Pb3ZrTiSnO9 (Cm)

This crystal was modelled from Pb3Ti2SnO9 (Cm; itself made from PbTiO3 by substitution) by replacing 50% of the Ti by Zr in an ordered pattern.

Method
The geometry is from r2SCAN (VASP, 520 eV cutoff) under symmetry constraints. Single-point runs followed with the hybrid PBE0 (VASP). Values from PBEsol (Quantum ESPRESSO) follow a separate relaxation.

Computing times, on virtual CPUs of a shared Intel Xeon server
Method | k-points | One run
r2SCAN (VASP) | 6×6×4 | not given
PBEsol (Quantum ESPRESSO) | 6×6×4 | 3.9 min on 16 CPUs
LAK (VASP) | 6×6×4 | not given
PBE0 (VASP) | 3×3×2 | not given
One run is the wall time to compute the 15-atom cell from scratch, at fixed geometry with those k-points, plus any analysis of its bands, orbitals and charges, which differs between methods.

The PBE0 k-mesh misses a band edge, which was reached by a step of 0.25 eV along the r2SCAN bands. Spin-orbit coupling is left out of the properties listed below, though the crystal holds Pb.

Properties
Method | Band gap (eV) | Formation energy (eV/atom) | Volume per atom (Å³) | Harmonic-mean electron mass (m_e)
r2SCAN | 3.05 | −2.319 | 13.72 | n/a
PBE0 | 4.76 | n/a | n/a | n/a
PBEsol | 2.53 | −2.144 | 13.56 | 0.360

In r2SCAN the gap is indirect; the valence edge is mainly O p and Pb s.

Stability
At 0 K, the machine-learned potential MACE-MPA-0 finds it unstable, with imaginary vibration at the zone centre (down to 52i cm⁻¹).

Structure
data_Pb3ZrTiSnO9
_symmetry_space_group_name_H-M 'Cm'
_symmetry_Int_Tables_number 8
_cell_length_a 10.146
_cell_length_b 5.729
_cell_length_c 7.086
_cell_angle_alpha 90
_cell_angle_beta 91.61
_cell_angle_gamma 90
loop_
_atom_site_label
_atom_site_fract_x
_atom_site_fract_y
_atom_site_fract_z
O1 0.423 0.2556 0.3398
O2 0.2568 0.2569 0.0023
O3 0.1673 0 0.3548
O4 0.0786 0.2388 0.6655
O5 0.4958 0 0.0284
O6 0.8263 0 0.6607
Zr1 0.6446 0 0.8521
Ti1 0.9732 0 0.5239
Sn1 0.32 0 0.1803
Pb1 0.9607 0 0.0477
Pb2 0.2804 0 0.6631
Pb3 0.6248 0 0.3641